Relaxed structures from a DFT study of interstitial Zn in GaAs (F-43m)

They can include metastable forms and reference structures, such as a clean host or a free molecule. Learned potentials proposed many of the starting structures, and made any amorphous part.

A periodic cell (As27Ga27Zn, charge +2), relaxed in r2SCAN:
55
Lattice="-8.502 0 8.502 0 8.502 8.502 -8.502 8.502 0" pbc="T T T"
Ga -0.051 0.039 0.057
Ga -2.739 2.728 0.079
Ga -5.642 5.662 0.088
Ga -0.069 2.731 2.748
Ga -2.768 0.03 2.772
Ga -5.656 2.831 2.839
Ga -2.84 5.649 2.845
Ga -8.473 5.654 2.84
Ga -5.655 8.473 2.848
As -4.239 4.232 4.248
As -7.062 7.061 4.251
As -9.909 9.888 4.277
Ga -0.082 5.667 5.646
Ga -5.66 0.07 5.657
Ga -8.477 2.831 5.655
Ga -2.831 2.828 5.66
Ga -5.652 5.644 5.657
Ga -11.228 5.66 5.672
Ga -8.463 8.473 5.661
Ga -2.845 8.476 5.657
Ga -5.652 11.252 5.654
As -7.066 4.234 7.068
As -9.887 7.101 7.103
As -4.244 7.063 7.067
As -12.722 9.915 7.091
As -7.084 9.91 7.088
As -9.917 12.732 7.083
Ga -5.655 2.828 8.477
Ga -8.47 5.649 8.469
Ga -2.835 5.656 8.476
Ga -11.314 8.506 8.504
Ga -5.657 8.476 8.465
Ga -8.491 11.336 8.492
As -9.902 4.278 9.911
As -12.712 7.099 9.932
As -7.104 7.106 9.885
As -15.54 9.895 9.909
As -9.91 9.936 9.904
As -4.274 9.889 9.918
As -12.735 12.732 9.892
As -7.079 12.729 9.923
As -9.908 15.54 9.915
Ga -5.677 5.664 11.224
Ga -8.509 8.511 11.31
Ga -11.325 11.338 11.32
As -9.927 7.102 12.716
As -12.724 9.907 12.726
As -7.092 9.917 12.722
As -15.622 12.712 12.695
As -9.894 12.729 12.733
As -12.728 15.582 12.726
Zn -14.161 14.114 14.178
As -9.902 9.894 15.545
As -12.686 12.704 15.631
As -15.597 15.595 15.603

A periodic cell (As27Ga27Zn), relaxed in r2SCAN:
55
Lattice="-8.502 0 8.502 0 8.502 8.502 -8.502 8.502 0" pbc="T T T"
Ga -0.017 0.026 0.021
Ga -2.852 2.855 0.026
Ga -5.695 5.693 0.035
Ga -8.5 5.69 2.834
Ga -5.693 8.515 2.84
Ga -2.849 0.027 2.852
Ga -5.681 2.851 2.854
Ga -0.024 2.858 2.862
As -4.268 4.283 4.264
As -7.105 7.11 4.264
As -9.944 9.942 4.264
Ga -5.688 0.022 5.689
Ga -8.512 2.85 5.68
Ga -2.861 2.853 5.678
Ga -11.306 5.705 5.719
Ga -5.687 5.696 5.683
Ga -0.033 5.688 5.694
Ga -8.538 8.515 5.664
Ga -2.841 8.516 5.693
Ga -5.76 11.259 5.773
As -7.101 4.276 7.1
As -9.912 7.117 7.116
As -4.27 7.113 7.103
As -12.773 9.934 7.095
As -9.941 12.771 7.089
As -7.166 9.869 7.166
Ga -5.681 2.848 8.506
Ga -8.509 5.677 8.524
Ga -2.834 5.691 8.491
Ga -11.364 8.511 8.495
Ga -5.67 8.506 8.542
Ga -8.518 11.369 8.513
As -9.931 4.279 9.936
As -12.766 7.113 9.933
As -7.092 7.094 9.943
As -9.859 9.864 9.867
As -4.265 9.938 9.94
As -15.606 9.952 9.937
As -12.731 12.753 9.887
As -7.095 12.771 9.94
As -9.936 15.608 9.934
Ga -5.685 5.68 11.327
Ga -11.268 11.251 11.263
Ga -11.348 5.698 11.35
Ga -8.49 8.502 11.368
As -9.904 12.759 12.742
As -9.93 7.113 12.771
As -12.768 9.914 12.77
As -7.095 9.936 12.774
Zn -12.754 12.677 12.778
As -15.631 12.76 12.8
As -12.761 15.638 12.779
As -9.933 9.948 15.608
As -12.786 12.767 15.636
As -15.609 15.608 15.61

A periodic cell (As27Ga27Zn, charge -2), relaxed in r2SCAN:
55
Lattice="-8.502 0 8.502 0 8.502 8.502 -8.502 8.502 0" pbc="T T T"
Ga -0.008 0.022 0.025
Ga -2.867 2.853 0.022
Ga -5.68 5.682 0.075
Ga -5.683 8.531 2.849
Ga -5.673 2.842 2.859
Ga -0.035 2.857 2.857
Ga -8.448 5.676 2.854
Ga -11.342 8.509 2.852
As -4.276 4.301 4.258
As -7.1 7.139 4.27
As -9.962 9.949 4.255
Ga -5.687 0.007 5.694
Ga -8.516 2.853 5.666
Ga -2.859 2.869 5.677
Ga -11.346 5.662 5.688
Ga -5.686 5.71 5.695
Ga -0.029 5.686 5.714
Ga -8.551 8.523 5.669
Ga -2.843 8.527 5.698
Ga -5.76 11.264 5.777
As -7.114 4.277 7.09
As -9.95 7.103 7.076
As -4.261 7.118 7.111
As -12.784 9.948 7.074
As -9.943 12.772 7.095
As -7.166 9.861 7.168
Ga -5.678 2.854 8.502
Ga -8.524 5.69 8.512
Ga -11.362 8.521 8.475
Ga -8.509 11.361 8.518
Ga -11.313 14.192 8.512
Ga -5.671 8.49 8.558
As -9.947 4.282 9.924
As -12.763 7.145 9.929
As -9.852 9.85 9.859
As -4.259 9.933 9.94
As -15.609 9.963 9.931
As -12.724 12.749 9.869
As -7.09 12.768 9.939
As -9.908 15.609 9.945
As -7.084 7.066 9.955
Ga -11.346 5.715 11.348
Ga -11.252 11.244 11.259
Ga -8.476 8.487 11.373
Ga -14.178 14.131 11.357
As -9.887 12.774 12.705
As -9.933 7.121 12.778
As -12.772 9.93 12.763
As -7.096 9.937 12.778
Zn -12.738 12.668 12.772
As -15.665 12.751 12.809
As -12.783 15.646 12.759
As -9.933 9.958 15.607
As -15.602 15.608 15.624
As -12.82 12.78 15.652

A periodic cell (As27Ga27Zn, charge -1, atomic moments summing to 0.6 μB), relaxed in r2SCAN:
55
Lattice="-8.502 0 8.502 0 8.502 8.502 -8.502 8.502 0" pbc="T T T"
Ga -0.01 0.025 0.02
Ga -2.857 2.855 0.02
Ga -5.689 5.684 0.051
Ga -2.84 0.021 2.846
Ga -8.481 5.682 2.839
Ga -5.687 8.516 2.845
Ga -5.681 2.849 2.852
Ga -0.024 2.856 2.861
As -4.274 4.29 4.259
As -7.107 7.122 4.264
As -9.95 9.945 4.259
Ga -5.686 0.016 5.692
Ga -8.514 2.855 5.673
Ga -2.861 2.857 5.676
Ga -11.322 5.688 5.709
Ga -5.69 5.701 5.686
Ga -0.033 5.683 5.704
Ga -8.544 8.516 5.668
Ga -2.842 8.518 5.693
Ga -5.759 11.255 5.775
As -7.106 4.276 7.099
As -9.927 7.111 7.103
As -4.271 7.116 7.103
As -12.777 9.941 7.088
As -9.946 12.77 7.089
As -7.169 9.865 7.168
Ga -5.676 2.852 8.508
Ga -8.511 5.683 8.524
Ga -2.827 5.689 8.496
Ga -11.362 8.516 8.491
Ga -8.517 11.366 8.515
Ga -5.671 8.499 8.55
As -9.936 4.278 9.931
As -12.766 7.124 9.929
As -9.859 9.862 9.867
As -4.262 9.939 9.937
As -15.605 9.955 9.935
As -12.728 12.755 9.881
As -7.096 12.773 9.937
As -9.925 15.61 9.931
As -7.083 7.08 9.955
Ga -11.347 5.703 11.348
Ga -11.264 11.252 11.267
Ga -8.484 8.497 11.37
Ga -14.175 14.162 11.35
As -9.899 12.77 12.726
As -9.931 7.114 12.771
As -12.771 9.917 12.765
As -7.096 9.938 12.776
Zn -12.748 12.673 12.784
As -15.644 12.756 12.806
As -12.763 15.651 12.771
As -9.933 9.951 15.604
As -12.803 12.774 15.638
As -15.606 15.608 15.613

A periodic cell (As27Ga27Zn, charge +1, atomic moments summing to 0.6 μB), relaxed in r2SCAN:
55
Lattice="-8.502 0 8.502 0 8.502 8.502 -8.502 8.502 0" pbc="T T T"
Ga -0.046 0.021 0.056
Ga -2.759 2.743 0.056
Ga -5.644 5.656 0.06
Ga -2.762 0.015 2.774
Ga -0.047 2.742 2.768
Ga -5.655 2.824 2.833
Ga -8.481 5.658 2.833
Ga -2.832 5.654 2.835
Ga -5.658 8.486 2.836
As -4.239 4.237 4.245
As -7.065 7.069 4.246
As -9.911 9.897 4.26
Ga -0.055 5.661 5.648
Ga -5.661 0.03 5.658
Ga -8.484 2.826 5.658
Ga -11.257 5.655 5.668
Ga -5.654 5.651 5.657
Ga -8.476 8.484 5.654
Ga -2.834 8.488 5.661
Ga -11.33 11.326 5.658
Ga -5.656 11.263 5.658
As -7.069 4.237 7.071
As -9.892 7.094 7.089
As -4.242 7.07 7.07
As -12.731 9.912 7.084
As -7.084 9.902 7.086
As -9.918 12.734 7.084
Ga -5.657 2.826 8.483
Ga -8.479 5.654 8.478
Ga -2.83 5.66 8.484
Ga -11.317 8.501 8.497
Ga -5.652 8.485 8.479
Ga -8.49 11.332 8.492
As -9.903 4.268 9.912
As -12.724 7.094 9.924
As -7.089 7.094 9.893
As -15.555 9.9 9.905
As -9.908 9.924 9.906
As -4.257 9.895 9.919
As -12.734 12.735 9.896
As -7.08 12.733 9.924
As -9.907 15.558 9.913
Ga -5.671 5.657 11.26
Ga -8.5 8.503 11.315
Ga -11.323 11.333 11.322
As -9.921 7.096 12.727
As -12.728 9.905 12.73
As -7.085 9.912 12.733
As -15.627 12.701 12.693
As -9.894 12.733 12.734
As -12.715 15.596 12.715
Zn -14.162 14.137 14.169
As -9.899 9.898 15.56
As -12.685 12.695 15.633
As -15.607 15.601 15.613

A periodic cell (As27Ga27Zn, charge +1, atomic moments summing to 0.6 μB), relaxed in r2SCAN:
55
Lattice="-8.502 0 8.502 0 8.502 8.502 -8.502 8.502 0" pbc="T T T"
Ga -5.632 2.826 2.816
Ga -8.464 5.664 2.832
Ga -11.294 8.498 2.836
Ga -2.88 5.566 2.924
As -7.044 7.073 4.249
As -4.261 4.191 4.314
As -9.88 9.912 4.256
Ga -8.483 2.833 5.672
Ga -5.632 5.682 5.679
Ga -14.121 8.472 5.677
Ga -8.444 8.503 5.653
Ga -11.267 11.323 5.685
As -7.001 4.203 7.054
As -9.871 7.071 7.056
As -4.203 7.073 7.094
As -12.736 9.94 7.07
As -7.038 9.908 7.083
As -9.874 12.748 7.094
Ga -8.395 5.59 8.434
Ga -11.345 8.543 8.445
Ga -16.961 8.498 8.508
Ga -5.612 8.504 8.489
Ga -14.122 11.33 8.533
Ga -8.441 11.336 8.49
Ga -11.287 14.167 8.511
As -9.881 4.217 9.927
As -12.735 7.067 9.93
As -7.018 7.074 9.921
As -15.542 9.911 9.923
As -9.871 9.938 9.925
As -4.21 9.911 9.925
As -12.703 12.749 9.923
As -7.045 12.748 9.924
As -9.875 15.587 9.924
Zn -9.884 7.036 9.959
Ga -14.14 8.503 11.355
Ga -8.386 8.564 11.409
Ga -16.946 11.317 11.357
Ga -11.306 11.336 11.353
Ga -14.118 14.148 11.353
As -9.878 7.071 12.782
As -12.711 9.91 12.759
As -7.005 9.95 12.8
As -15.537 12.74 12.761
As -9.874 12.747 12.751
As -12.709 15.585 12.755
Ga -11.309 8.504 14.186
Ga -14.127 11.321 14.172
Ga -16.943 14.146 14.184
Ga -11.307 14.146 14.159
As -9.873 9.909 15.591
As -12.714 12.739 15.583
As -15.543 15.585 15.593
Ga -11.31 11.314 16.99
Ga -14.136 14.144 16.992

A periodic cell (As64Ga64Zn, charge +2), relaxed in r2SCAN:
129
Lattice="-11.336 0 11.336 0 11.336 11.336 -11.336 11.336 0" pbc="T T T"
Ga -2.829 2.828 0.011
Ga -0.076 0.073 0.082
Ga -5.583 5.581 0.087
Ga -8.497 8.502 0.105
Ga -2.833 0.006 2.839
Ga -5.657 2.826 2.842
Ga -0.006 2.83 2.835
Ga -2.83 5.659 2.839
Ga -8.495 5.669 2.859
Ga -11.332 8.506 2.861
Ga -5.666 8.499 2.858
Ga -8.501 11.336 2.859
As -4.248 4.249 4.254
As -7.083 7.087 4.264
As -9.913 9.918 4.264
As -12.75 12.749 4.255
Ga -5.59 0.071 5.596
Ga -0.078 5.585 5.592
Ga -2.835 2.828 5.663
Ga -8.5 2.857 5.67
Ga -11.33 5.673 5.674
Ga -5.665 5.666 5.67
Ga -14.144 8.505 5.672
Ga -8.499 8.502 5.681
Ga -2.854 8.501 5.67
Ga -11.333 11.335 5.672
Ga -5.67 11.333 5.672
Ga -8.504 14.149 5.671
As -7.086 4.26 7.088
As -9.917 7.086 7.087
As -4.259 7.087 7.087
As -12.741 9.918 7.092
As -7.082 9.92 7.085
As -9.915 12.744 7.089
As -15.578 12.76 7.109
As -12.765 15.573 7.105
Ga -8.501 0.1 8.504
Ga -11.335 2.858 8.505
Ga -5.668 2.857 8.502
Ga -14.147 5.668 8.509
Ga -8.501 5.678 8.503
Ga -2.855 5.67 8.5
Ga -16.9 8.501 8.507
Ga -11.324 8.502 8.505
Ga -5.677 8.502 8.502
Ga -0.099 8.504 8.502
Ga -14.146 11.336 8.504
Ga -8.5 11.326 8.504
Ga -2.856 11.337 8.504
Ga -11.334 14.149 8.5
Ga -5.666 14.149 8.508
Ga -8.499 16.905 8.504
As -9.916 4.261 9.918
As -12.741 7.086 9.92
As -7.085 7.086 9.919
As -15.563 9.937 9.94
As -9.919 9.921 9.921
As -4.26 9.918 9.916
As -7.085 12.743 9.919
As -18.402 12.776 9.939
As -12.751 12.756 9.929
As -15.585 15.588 9.928
As -9.933 15.565 9.938
As -12.775 18.406 9.938
Ga -8.503 2.857 11.337
Ga -11.336 5.666 11.339
Ga -5.672 5.674 11.332
Ga -14.147 8.498 11.338
Ga -8.503 8.503 11.327
Ga -2.857 8.507 11.337
Ga -16.994 11.345 11.345
Ga -11.332 11.333 11.334
Ga -5.667 11.335 11.338
Ga -8.496 14.149 11.338
Ga -14.167 14.175 11.34
Ga -11.337 17.003 11.341
As -9.917 7.087 12.744
As -7.089 9.918 12.744
As -12.751 4.248 12.757
As -15.574 7.102 12.767
As -18.4 9.938 12.777
As -12.754 9.927 12.755
As -4.25 12.749 12.755
As -21.232 12.761 12.764
As -15.584 12.76 12.755
As -9.927 12.756 12.753
As -18.411 15.589 12.754
As -12.749 15.593 12.752
As -7.099 15.571 12.771
As -15.586 18.413 12.754
As -9.934 18.405 12.78
As -12.763 21.234 12.768
Ga -8.505 5.669 14.149
Ga -11.336 8.5 14.149
Ga -5.668 8.506 14.147
Ga -8.501 11.338 14.149
Ga -14.169 11.342 14.171
Ga -17 14.175 14.173
Ga -11.337 14.175 14.169
Ga -14.168 17.004 14.17
As -12.76 7.104 15.581
As -15.584 9.928 15.587
As -9.937 9.938 15.566
As -18.41 12.756 15.588
As -12.755 12.761 15.586
As -7.105 12.758 15.583
As -21.235 15.575 15.576
As -15.587 15.593 15.588
As -9.926 15.589 15.587
As -18.402 18.405 15.564
As -12.752 18.412 15.588
As -15.575 21.232 15.579
Ga -8.503 8.503 16.904
Ga -11.343 11.347 16.996
Ga -14.172 14.175 17.003
Ga -16.999 17.002 17.002
As -12.773 9.939 18.404
As -15.586 12.755 18.413
As -9.936 12.776 18.405
As -18.402 15.565 18.406
As -12.753 15.589 18.414
As -21.288 18.393 18.387
As -15.561 18.404 18.406
As -18.394 21.283 18.397
Zn -19.836 19.814 19.85
As -12.758 12.759 21.236
As -15.571 15.572 21.241
As -18.381 18.389 21.294
As -21.28 21.287 21.285

A periodic cell (As64Ga64Zn), relaxed in r2SCAN:
129
Lattice="-11.336 0 11.336 0 11.336 11.336 -11.336 11.336 0" pbc="T T T"
Ga -5.66 5.653 0.025
Ga -8.511 8.502 0.02
Ga -2.831 5.663 2.831
Ga -5.668 8.497 2.833
Ga -8.501 11.333 2.832
As -4.249 4.248 4.248
As -9.919 9.917 4.249
As -12.749 12.75 4.248
As -7.083 7.081 4.25
Ga -5.657 0.021 5.658
Ga -5.666 5.663 5.666
Ga -0.025 5.653 5.661
Ga -14.147 8.502 5.657
Ga -8.502 8.499 5.665
Ga -2.832 8.496 5.669
Ga -11.336 11.334 5.667
Ga -5.667 11.329 5.667
Ga -8.509 14.144 5.659
Ga -14.168 14.165 5.664
As -7.083 4.246 7.084
As -9.917 7.08 7.083
As -4.25 7.081 7.084
As -12.747 9.917 7.082
As -7.084 9.912 7.084
As -9.922 12.743 7.087
As -15.577 12.753 7.084
As -12.759 15.574 7.087
Ga -8.508 0.02 8.509
Ga -14.142 5.655 8.507
Ga -8.501 5.663 8.502
Ga -16.968 8.544 8.536
Ga -11.335 8.496 8.499
Ga -5.665 8.498 8.503
Ga -0.02 8.502 8.512
Ga -14.164 11.332 8.498
Ga -8.501 11.328 8.501
Ga -2.831 11.333 8.502
Ga -11.357 14.142 8.499
Ga -5.659 14.143 8.509
Ga -17.004 14.162 8.499
Ga -14.172 16.998 8.502
Ga -8.575 16.937 8.572
As -9.919 4.247 9.918
As -12.744 7.081 9.923
As -7.083 7.081 9.917
As -9.916 9.909 9.916
As -4.249 9.917 9.919
As -12.757 12.734 9.922
As -7.086 12.743 9.922
As -18.419 12.753 9.926
As -15.588 15.579 9.917
As -12.756 18.412 9.925
As -15.55 9.935 9.953
As -9.963 15.522 9.968
Ga -11.337 5.662 11.336
Ga -8.499 8.496 11.336
Ga -17.006 11.333 11.34
Ga -11.332 11.322 11.335
Ga -5.667 11.334 11.336
Ga -19.839 14.164 11.335
Ga -14.172 14.16 11.331
Ga -17.002 16.999 11.333
Ga -11.349 16.996 11.35
Ga -14.167 19.834 11.335
Ga -11.334 22.668 11.334
Ga -14.154 8.49 11.35
Ga -8.496 14.139 11.36
As -9.922 7.081 12.744
As -7.081 9.917 12.747
As -15.58 12.734 12.745
As -4.248 12.75 12.749
As -18.416 15.573 12.744
As -15.576 18.412 12.746
As -12.752 4.246 12.751
As -15.581 7.08 12.758
As -18.421 9.917 12.756
As -12.747 9.912 12.755
As -21.255 12.749 12.754
As -9.92 12.733 12.761
As -12.75 15.57 12.752
As -7.086 15.575 12.759
As -9.924 18.412 12.756
As -12.752 21.252 12.752
Ga -8.507 5.654 14.141
Ga -5.656 8.501 14.146
Ga -17.004 14.141 14.146
Ga -11.343 8.489 14.161
Ga -14.168 11.321 14.171
Ga -8.495 11.329 14.167
Ga -2.835 11.333 14.17
Ga -22.669 14.171 14.171
Ga -11.329 14.159 14.174
Ga -5.664 14.164 14.168
Ga -14.153 16.995 14.154
Ga -8.501 16.999 14.172
Ga -11.336 19.834 14.167
As -15.536 15.522 15.54
As -18.415 18.407 15.532
As -12.758 7.08 15.581
As -15.587 9.91 15.588
As -9.944 9.931 15.559
As -18.416 12.743 15.581
As -12.74 12.731 15.582
As -7.082 12.753 15.578
As -21.249 15.586 15.588
As -9.915 15.58 15.588
As -12.747 18.413 15.578
As -15.585 21.25 15.585
Ga -16.933 16.937 16.93
Ga -8.526 8.529 16.977
Ga -11.335 11.329 17.009
Ga -14.142 14.139 17.005
Ga -8.498 14.162 17.004
Ga -11.332 16.999 17.002
As -12.756 9.916 18.422
As -15.58 12.743 18.417
As -9.924 12.753 18.42
As -18.419 15.539 18.42
As -12.744 15.574 18.416
As -21.307 18.408 18.423
Zn -18.413 18.359 18.428
As -15.536 18.409 18.418
As -18.418 21.31 18.42
Ga -11.336 14.164 19.839
As -15.588 15.586 21.249
As -12.754 12.75 21.256
As -18.421 18.409 21.303
As -21.253 21.251 21.254
Ga -14.171 14.171 22.669

A periodic cell (As64Ga64Zn, charge +1, atomic moments summing to 0.6 μB), relaxed in r2SCAN:
129
Lattice="-11.336 0 11.336 0 11.336 11.336 -11.336 11.336 0" pbc="T T T"
Ga -2.832 2.836 0.006
Ga -0.065 0.066 0.066
Ga -5.602 5.604 0.067
Ga -8.5 8.503 0.079
Ga -2.835 0.008 2.835
Ga -5.663 2.835 2.837
Ga -0.005 2.837 2.833
Ga -2.834 5.669 2.835
Ga -5.663 8.5 2.85
Ga -8.504 11.341 2.849
Ga -8.497 5.666 2.851
Ga -11.338 8.509 2.852
As -4.249 4.254 4.249
As -7.085 7.089 4.258
As -9.916 9.922 4.259
As -12.753 12.757 4.251
Ga -5.604 0.065 5.605
Ga -0.066 5.605 5.603
Ga -2.837 2.836 5.663
Ga -8.496 2.85 5.666
Ga -11.332 5.672 5.672
Ga -5.666 5.669 5.666
Ga -14.152 8.509 5.667
Ga -8.501 8.505 5.675
Ga -2.849 8.5 5.664
Ga -11.337 11.341 5.667
Ga -5.669 11.336 5.67
Ga -8.506 14.158 5.664
As -7.086 4.261 7.086
As -9.919 7.088 7.085
As -4.258 7.089 7.086
As -12.744 9.922 7.087
As -7.084 9.923 7.085
As -9.918 12.75 7.087
As -15.574 12.765 7.096
As -12.766 15.576 7.093
Ga -8.502 0.079 8.502
Ga -11.339 2.851 8.508
Ga -5.666 2.851 8.497
Ga -14.153 5.667 8.507
Ga -8.502 5.677 8.502
Ga -2.851 5.667 8.497
Ga -16.926 8.503 8.504
Ga -11.329 8.505 8.503
Ga -5.675 8.505 8.501
Ga -0.078 8.504 8.501
Ga -14.155 11.341 8.5
Ga -8.502 11.333 8.502
Ga -2.849 11.342 8.505
Ga -11.34 14.158 8.499
Ga -5.664 14.158 8.507
Ga -8.502 16.929 8.503
As -9.918 4.262 9.918
As -12.746 7.089 9.919
As -7.085 7.088 9.918
As -15.566 9.935 9.935
As -9.92 9.923 9.92
As -4.259 9.922 9.917
As -7.086 12.75 9.918
As -18.407 12.777 9.933
As -12.752 12.755 9.924
As -15.588 15.588 9.923
As -9.932 15.569 9.934
As -12.776 18.41 9.932
Ga -8.508 2.852 11.338
Ga -11.338 5.669 11.338
Ga -5.671 5.672 11.333
Ga -14.155 8.5 11.341
Ga -8.503 8.505 11.329
Ga -2.852 8.509 11.338
Ga -17 11.344 11.34
Ga -11.335 11.337 11.335
Ga -5.667 11.341 11.337
Ga -14.169 14.174 11.336
Ga -8.498 14.158 11.341
Ga -11.338 17.006 11.338
As -9.919 7.089 12.745
As -7.087 9.922 12.745
As -12.755 4.255 12.755
As -15.574 7.097 12.765
As -18.405 9.935 12.775
As -12.754 9.927 12.754
As -21.244 12.767 12.767
As -15.586 12.758 12.753
As -9.924 12.755 12.753
As -4.251 12.757 12.754
As -18.416 15.589 12.752
As -12.751 15.591 12.752
As -7.093 15.576 12.767
As -15.587 18.417 12.753
As -9.932 18.409 12.776
As -12.766 21.246 12.766
Ga -8.507 5.667 14.153
Ga -11.34 8.5 14.155
Ga -5.667 8.509 14.153
Ga -14.17 11.342 14.17
Ga -8.5 11.341 14.156
Ga -17.003 14.174 14.17
Ga -11.336 14.174 14.169
Ga -14.17 17.005 14.17
As -12.765 7.097 15.575
As -15.585 9.927 15.586
As -9.935 9.935 15.567
As -18.415 12.756 15.587
As -12.754 12.759 15.586
As -7.095 12.766 15.575
As -21.246 15.577 15.574
As -15.588 15.591 15.587
As -9.923 15.588 15.588
As -18.408 18.409 15.564
As -12.752 18.417 15.587
As -15.575 21.246 15.575
Ga -8.504 8.504 16.926
Ga -11.341 11.344 17
Ga -14.171 14.175 17.003
Ga -17.001 17.006 17.001
As -12.774 9.935 18.406
As -15.587 12.756 18.416
As -9.933 12.777 18.407
As -18.407 15.569 18.407
As -12.752 15.588 18.416
As -21.297 18.382 18.379
As -15.564 18.41 18.408
As -18.383 21.296 18.383
Zn -19.839 19.834 19.841
As -12.766 12.767 21.245
As -15.573 15.577 21.247
As -18.377 18.381 21.298
As -21.294 21.297 21.295

A periodic cell (As27Ga27Zn, charge +1, net moment 1 μB), relaxed in HSE06:
55
Lattice="-8.502 0 8.502 0 8.502 8.502 -8.502 8.502 0" pbc="T T T"
Ga -2.764 2.751 0.05
Ga -0.048 0.026 0.058
Ga -5.65 5.655 0.065
Ga -2.755 0.023 2.768
Ga -0.042 2.748 2.771
Ga -5.652 2.824 2.833
Ga -8.482 5.659 2.832
Ga -2.831 5.654 2.833
Ga -5.66 8.485 2.834
As -4.24 4.239 4.244
As -7.068 7.07 4.245
As -9.908 9.901 4.256
Ga -5.659 0.034 5.657
Ga -8.482 2.825 5.662
Ga -11.25 5.655 5.663
Ga -5.655 5.654 5.658
Ga -0.06 5.658 5.652
Ga -8.48 8.484 5.653
Ga -2.831 8.486 5.664
Ga -11.331 11.326 5.655
Ga -5.656 11.251 5.659
As -7.069 4.24 7.073
As -9.892 7.09 7.088
As -4.241 7.07 7.074
As -12.733 9.912 7.083
As -7.084 9.898 7.088
As -9.92 12.731 7.085
Ga -5.659 2.825 8.484
Ga -8.481 5.653 8.483
Ga -2.828 5.66 8.486
Ga -11.32 8.498 8.496
Ga -5.65 8.486 8.484
Ga -8.492 11.328 8.494
As -9.905 4.261 9.912
As -12.727 7.09 9.923
As -7.086 7.09 9.895
As -15.559 9.901 9.908
As -9.907 9.916 9.908
As -4.251 9.899 9.916
As -12.732 12.732 9.895
As -7.082 12.731 9.925
As -9.905 15.562 9.912
Ga -5.664 5.657 11.255
Ga -8.495 8.499 11.32
Ga -11.322 11.328 11.322
As -9.92 7.092 12.73
As -12.728 9.899 12.732
As -7.083 9.913 12.734
As -15.622 12.7 12.697
As -9.892 12.73 12.733
As -12.708 15.602 12.71
Zn -14.161 14.152 14.163
As -9.902 9.901 15.565
As -12.689 12.697 15.627
As -15.609 15.603 15.614

A periodic cell (As27Ga27Zn, charge -1, net moment 1 μB), relaxed in HSE06:
55
Lattice="-8.502 0 8.502 0 8.502 8.502 -8.502 8.502 0" pbc="T T T"
Ga -0.011 0.02 0.019
Ga -2.861 2.855 0.018
Ga -5.694 5.682 0.054
Ga -2.839 0.021 2.846
Ga -5.684 2.851 2.847
Ga -8.476 5.679 2.836
Ga -5.689 8.522 2.843
Ga -0.027 2.856 2.862
As -4.272 4.283 4.262
As -7.105 7.122 4.262
As -9.947 9.941 4.26
Ga -5.686 0.018 5.692
Ga -8.514 2.855 5.668
Ga -2.856 2.858 5.679
Ga -11.325 5.688 5.71
Ga -5.69 5.705 5.684
Ga -0.037 5.683 5.707
Ga -8.542 8.516 5.67
Ga -2.842 8.521 5.692
Ga -5.767 11.26 5.777
As -7.104 4.274 7.095
As -9.927 7.107 7.103
As -4.265 7.114 7.104
As -12.774 9.939 7.09
As -9.941 12.769 7.094
As -7.167 9.867 7.168
Ga -5.675 2.854 8.505
Ga -8.512 5.683 8.522
Ga -2.825 5.686 8.495
Ga -11.36 8.515 8.492
Ga -5.673 8.498 8.547
Ga -8.519 11.363 8.517
As -9.938 4.275 9.931
As -12.768 7.123 9.931
As -9.863 9.864 9.871
As -4.262 9.936 9.937
As -15.606 9.956 9.932
As -12.73 12.759 9.875
As -7.098 12.771 9.934
As -9.924 15.606 9.933
As -7.082 7.077 9.954
Ga -11.35 5.704 11.348
Ga -11.261 11.259 11.262
Ga -8.486 8.496 11.366
Ga -14.175 14.161 11.356
As -9.892 12.775 12.726
As -9.931 7.113 12.773
As -12.77 9.919 12.766
As -7.094 9.936 12.774
Zn -12.748 12.675 12.787
As -15.656 12.758 12.808
As -12.762 15.658 12.773
As -9.93 9.952 15.605
As -12.806 12.776 15.646
As -15.603 15.607 15.612

A periodic cell (As27Ga27Zn), relaxed in DD-RSH-CAM:
55
Lattice="-8.502 0 8.502 0 8.502 8.502 -8.502 8.502 0" pbc="T T T"
Ga -0.015 0.023 0.019
Ga -2.851 2.853 0.024
Ga -5.695 5.693 0.036
Ga -2.845 0.032 2.846
Ga -8.499 5.69 2.835
Ga -2.849 5.695 2.85
Ga -5.692 8.511 2.84
Ga -5.681 2.852 2.853
Ga -0.024 2.854 2.857
As -4.268 4.279 4.266
As -7.105 7.109 4.266
As -9.939 9.941 4.264
Ga -5.686 0.027 5.688
Ga -8.511 2.851 5.681
Ga -2.857 2.852 5.678
Ga -11.303 5.72 5.731
Ga -5.686 5.695 5.683
Ga -0.035 5.687 5.694
Ga -8.537 8.515 5.666
Ga -2.842 8.514 5.691
Ga -5.771 11.247 5.781
As -7.1 4.274 7.099
As -9.907 7.123 7.123
As -4.269 7.111 7.102
As -12.771 9.937 7.097
As -9.94 12.77 7.091
As -7.173 9.864 7.173
Ga -5.68 2.85 8.507
Ga -8.509 5.674 8.523
Ga -2.836 5.689 8.492
Ga -11.364 8.513 8.497
Ga -5.669 8.506 8.54
Ga -8.52 11.37 8.515
As -9.933 4.277 9.936
As -12.764 7.111 9.932
As -7.1 7.102 9.935
As -15.602 9.948 9.937
As -9.856 9.86 9.864
As -4.266 9.939 9.936
As -12.735 12.756 9.893
As -7.096 12.77 9.938
As -9.934 15.606 9.932
Ga -5.698 5.696 11.326
Ga -11.258 11.246 11.255
Ga -8.492 8.503 11.37
As -9.906 12.762 12.744
As -9.931 7.109 12.769
As -12.767 9.915 12.767
As -7.096 9.938 12.772
Zn -12.755 12.68 12.78
As -15.634 12.756 12.801
As -12.757 15.645 12.775
As -9.933 9.945 15.605
As -12.789 12.765 15.634
As -15.606 15.606 15.605
